Zr2GaB (R-3m)

Zr2GaB was modelled from Zr2GaC (R-3m) by replacing C by B.

Method
The geometry is from r2SCAN (our DFT code, 500 eV cutoff) under symmetry constraints. Values from the hybrid HSE06 (our DFT code), PBEsol (our DFT code) and the machine-learned potential SevenNet-l3i5 follow a separate relaxation.

Computing times, on virtual CPUs of a shared AMD EPYC server
Method | k-points | One run
r2SCAN (our DFT code) | 12×12×12 | 45 s on 1 CPU
r2SCAN (VASP) | 12×12×12 | not given
PBEsol (our DFT code) | 12×12×12 | 26 s on 1 CPU
MS0 (VASP) | 12×12×12 | not given
r2SCAN+SOC (our DFT code) | 12×12×12 | 92 s on 1 CPU
HSE06 (our DFT code) | 10×10×10 | 29 s on 6 CPUs
SevenNet-l3i5 | n/a | under 1 s on 1 CPU
One run is the wall time to compute the 4-atom cell from scratch, at fixed geometry with those k-points, plus any analysis of its bands, orbitals and charges, which differs between methods.

The Fermi velocity is from interpolated bands, which at times puts it 10 to 20% too low. HSE06 tends to make a metal's bands too wide and its moments too large, so a GGA is often nearer to measurement. The density of states is a broadened average over interpolated bands, and can be 20% or more from the value at the Fermi level itself.

Structure
The crystal is trigonal, R-3m (No. 166, hexagonal axes), with a = 3.471 Å, c = 20.365 Å. Its sites are B 3b (0, 0, 1/2); Ga 3a (0, 0, 0); Zr 6c (0, 0, 0.2320).

Properties
Formation energy (eV/atom): r2SCAN gives −0.548, HSE06 gives −0.553, PBEsol gives −0.507, SevenNet-l3i5 gives −0.465
Volume per atom (Å³): r2SCAN gives 17.71, HSE06 gives 17.69, PBEsol gives 17.19, SevenNet-l3i5 gives 17.92
Bulk modulus (GPa): HSE06 gives 109, PBEsol gives 117, SevenNet-l3i5 gives 106
Density of states at E_F (states/eV per atom): r2SCAN gives 0.43, HSE06 gives 0.38, PBEsol gives 0.46
Shear modulus (GPa): HSE06 gives 57, PBEsol gives 60, SevenNet-l3i5 gives 38
Debye temperature from elasticity (K): HSE06 gives 388, PBEsol gives 395, SevenNet-l3i5 gives 321
Highest phonon at Γ (cm⁻¹): HSE06 gives 507, PBEsol gives 504, SevenNet-l3i5 gives 481
Mean Fermi velocity (10⁵ m/s): r2SCAN gives 5.0, HSE06 gives 5.4, PBEsol gives 4.6

It has no band gap in r2SCAN, and the states at the Fermi level are mainly Zr d and Ga p. It has none in HSE06 either.

Stability
At 0 K, PBEsol finds no imaginary vibration at the zone centre.